Crystal record: FeMg2Al3Ga3 (P-62m)

This crystal was modelled from FeZn2Al6 (P-62m) by replacing 50% of the Al by Ga in an ordered pattern, then replacing Zn by Mg.

Method
The geometry is from PBEsol (GPAW, 550 eV cutoff) under symmetry constraints. Values from the machine-learned potential MACE-MPA-0 and r2SCAN (VASP) follow a separate relaxation.

Computing times, on virtual CPUs of a shared Intel Xeon server
Method | k-points | One run
PBEsol (GPAW) | 5×5×10 | 2.6 min on 2 CPUs
MS-B86bl (VASP) | 5×5×10 | not given
r2SCAN (VASP) | 5×5×10 | not given
MACE-MPA-0 | n/a | under 1 s on 1 CPU
PBEsol+DMFT (w2dynamics) | 12×6×6 | not given
One run is the wall time to compute the 9-atom cell from scratch, at fixed geometry with those k-points, plus any analysis of its bands, orbitals and charges, which differs between methods. DMFT's k-points and times are for primitive cells, which can have fewer atoms, and one run covers its bands and all the iterations of its loop.

A machine-learned potential finds that this structure, once disturbed, distorts and gains at least 71 meV per atom. The properties listed below are for a state with no moment on Fe. The density of states is a broadened average over interpolated bands, and can be 20% or more from the value at the Fermi level itself.

Structure
The crystal is hexagonal (P-62m). Its primitive cell in POSCAR format:
FeMg2Al3Ga3
1.0
-3.7693 6.5286 0
-3.7693 -6.5286 0
0 0 3.109
Ga Al Fe Mg
3 3 1 2
Direct
0.3497 0 0
0.6503 0.6503 0
0 0.3497 0
0.7549 0 0.5
0.2451 0.2451 0.5
0 0.7549 0.5
0 0 0
0.3333 0.6667 0.5
0.6667 0.3333 0.5

Stability
At 0 K, MACE-MPA-0 finds it unstable against strain.

Properties
Method | Formation energy (eV/atom) | Volume per atom (Å³) | Density of states at E_F (states/eV per atom)
PBEsol | −0.016 | 17.00 | 0.54
MACE-MPA-0 | −0.051 | 17.12 | n/a
r2SCAN | 0.074 | 16.90 | 0.48

It has no band gap in PBEsol. Dynamical mean-field theory (PBEsol+DMFT in w2dynamics; U = 6.6 eV and J = 0.82 eV on Fe d) describes the paramagnet at 600 K. Such results depend on U and J. The paramagnet is a Fermi liquid. It has a mass enhancement of 1.2 and no large unscreened d moment.